Relaxed structures: Mo4S2SeTe5

A uniaxial stress strained Mo4S2SeTe5 along [11-20]. Positive strain is tensile. The atoms and the rest of the lattice relaxed, so that the only stress is the imposed one.

Mo4S2SeTe5 (P3m1), +1% uniaxial strain along [11-20], relaxed in rev-vdW-DF2 (VASP) (doubtful):
{"group": "Cm", "cell": {"a": 5.896, "b": 3.445, "c": 26.93, "beta": 90.01}, "sites": [["Mo", "2a", 0.0004, 0, 0.3849], ["Mo", "2a", 0.1664, 0.5, 0.6264], ["Mo", "2a", 0.1674, 0.5, 0.1165], ["Mo", "2a", 0.4993, 0.5, 0.8754], ["S", "2a", 0.0015, 0, 0.0625], ["S", "2a", 0.1662, 0.5, 0.4388], ["Se", "2a", 0.0007, 0, 0.6865], ["Te", "2a", 0.0006, 0, 0.5569], ["Te", "2a", 0.0016, 0, 0.1863], ["Te", "2a", 0.1648, 0.5, 0.8063], ["Te", "2a", 0.165, 0.5, 0.9444], ["Te", "2a", 0.1662, 0.5, 0.3151]]}

Mo4S2SeTe5 (P3m1), +2% uniaxial strain along [11-20], other dimensions held, relaxed in rev-vdW-DF2 (VASP):
{"group": "Cm", "cell": {"a": 5.909, "b": 3.48, "c": 26.999, "beta": 90.0}, "sites": [["Mo", "2a", 0, 0, 0.8752], ["Mo", "2a", 0.1666, 0.5, 0.6265], ["Mo", "2a", 0.1675, 0.5, 0.1165], ["Mo", "2a", 0.4994, 0.5, 0.3849], ["S", "2a", 0.0022, 0, 0.0628], ["S", "2a", 0.1647, 0.5, 0.4385], ["Se", "2a", 0.0014, 0, 0.6862], ["Te", "2a", 0.0014, 0, 0.5574], ["Te", "2a", 0.0022, 0, 0.1859], ["Te", "2a", 0.1646, 0.5, 0.3156], ["Te", "2a", 0.165, 0.5, 0.8066], ["Te", "2a", 0.165, 0.5, 0.9438]]}
